Relaxed structures: Mg2SnS4

In Mg2SnS4, one Mg atom in 8 (site 1 of 2) was replaced by Na or Au. All runs used one cell of 28 atoms, in which the atoms and the lattice relaxed.

Na substituting for Mg (site 1 of 2) in Mg2SnS4 (Pnma), 1 in 8, spin-polarized, relaxed in PBE (VASP):
28
Lattice="0.0083 0.0021 6.3369 -7.5552 0.0335 -0.0096 0.0575 -13.2473 -0.0042" pbc="T T T"
Mg -5.645 -9.62 -0.011
Mg -1.853 -3.594 -0.003
Na -3.778 0.017 -0.005
Mg 0 0 0
Sn -1.859 -7.79 0.471
S -5.711 -11.876 1.243
S -7.522 -2.207 1.454
S -3.717 -8.812 1.627
S -0.008 -8.822 1.644
S -1.851 -5.628 1.59
S -3.637 -2.376 1.606
S -1.688 -12.26 1.728
S -5.634 -5.384 1.913
Sn -1.809 -1.248 2.701
Mg -5.632 -3.054 3.128
Mg -1.857 -10.158 3.195
Mg -3.745 -6.606 3.162
Mg 0.033 -6.623 3.166
Sn -5.68 -11.964 3.622
S -1.855 -7.827 4.41
S -5.801 -0.952 4.595
S -3.853 -10.836 4.717
S -5.638 -7.584 4.733
S -7.482 -4.389 4.68
S -3.773 -4.399 4.696
S 0.032 -11.005 4.87
S -1.778 -1.335 5.08
Sn -5.631 -5.422 5.852

Au substituting for Mg (site 1 of 2) in Mg2SnS4 (Pnma), 1 in 8, spin-polarized, relaxed in PBE (VASP):
28
Lattice="0.0508 0.0314 6.3036 -7.6481 -0.0396 -0.0617 -0.0685 -13.0375 -0.0661" pbc="T T T"
Mg -5.74 -9.551 -0.086
Au -3.824 -0.02 -0.031
Mg 0 0 0
Sn -1.929 -7.715 0.448
S -5.711 -11.888 1.066
S -0.091 -2.268 1.439
S -7.67 -8.718 1.536
S -3.758 -2.108 1.505
S -3.792 -8.752 1.588
S -1.939 -5.543 1.552
S -1.63 -11.977 1.667
S -5.74 -5.336 1.822
Sn -1.835 -1.123 2.688
Mg -5.819 -3.032 2.988
Mg -3.833 -6.523 3.088
Mg -0.009 -6.503 3.119
Mg -1.847 -10.013 3.188
Sn -5.831 -11.923 3.488
S -1.926 -7.71 4.354
S -6.035 -1.069 4.509
S -5.727 -7.503 4.624
S -3.874 -4.294 4.587
S 0.004 -4.328 4.64
S -3.907 -10.937 4.67
S -7.574 -10.778 4.737
S -1.955 -1.158 5.11
Sn -5.737 -5.331 5.728
Mg -1.926 -3.495 6.262
